Monoclinic CaMg5InGa from first principles

This crystal was built from CaMg5Ga2 (Immm) by replacing 50% of the Ga by Al in an ordered pattern, then replacing Al by In.

How was it computed?
We optimised the atoms and lattice with plane-wave r2SCAN, keeping the symmetry. For comparison we relaxed it with PBEsol.

Computing times, on virtual CPUs of a shared AMD EPYC server
Method | k-points | One run
r2SCAN | 5×5×4 | 1.9 min on 1 CPU
PBEsol | 5×5×4 | 68 s on 1 CPU
HSE06 | 5×5×4 | 83 s on 8 CPUs
One run is the wall time to compute the 16-atom cell from scratch, at fixed geometry with those k-points, plus any analysis of its bands, orbitals and charges, which differs between methods.

r2SCAN: This metal's shear constants change too much with the k-mesh or smearing to give. The density of states is a broadened average over interpolated bands, and can be 20% or more from the value at the Fermi level itself. A review of the runs doubts the volume per atom and bulk modulus, as the k-mesh, or the interpolation on it, may be too coarse.

What does the calculation predict?
Property | r2SCAN | PBEsol
Formation energy (eV/atom) | −0.193 | −0.173
Volume per atom (Å³) | 23.61 | 23.26
Bulk modulus (GPa) | 39 | 38
Density of states within 0.4 eV of E_F (states/eV per atom) | 0.32 | 0.36
Highest phonon at Γ (cm⁻¹) | n/a | 271

It has no band gap in r2SCAN. It has none in HSE06 either. The machine-learned potential PET-MAD-S 1.6 has no result, as it relaxes the crystal to another structure.

What is known of its stability?
At 0 K, PBEsol finds a vibration that is very soft or unstable.

Where are the atoms?
The crystal is monoclinic (C2/c). Its primitive cell in POSCAR format:
CaMg5InGa
1.0
-1.8796 4.4448 -5.652
1.8796 -4.4448 -5.652
-7.5181 0.0004 0
Mg Ca In Ga
10 2 2 2
Direct
0.4998 0.4998 0.75
0.5002 0.5002 0.25
0.8468 0.439 0.9055
0.8395 0.4471 0.3937
0.1605 0.5529 0.6063
0.1532 0.561 0.0945
0.439 0.8468 0.5945
0.4471 0.8395 0.1063
0.5529 0.1605 0.8937
0.561 0.1532 0.4055
0 0 0
0 0 0.5
0.7665 0.7665 0.75
0.2335 0.2335 0.25
0.766 0.766 0.25
0.234 0.234 0.75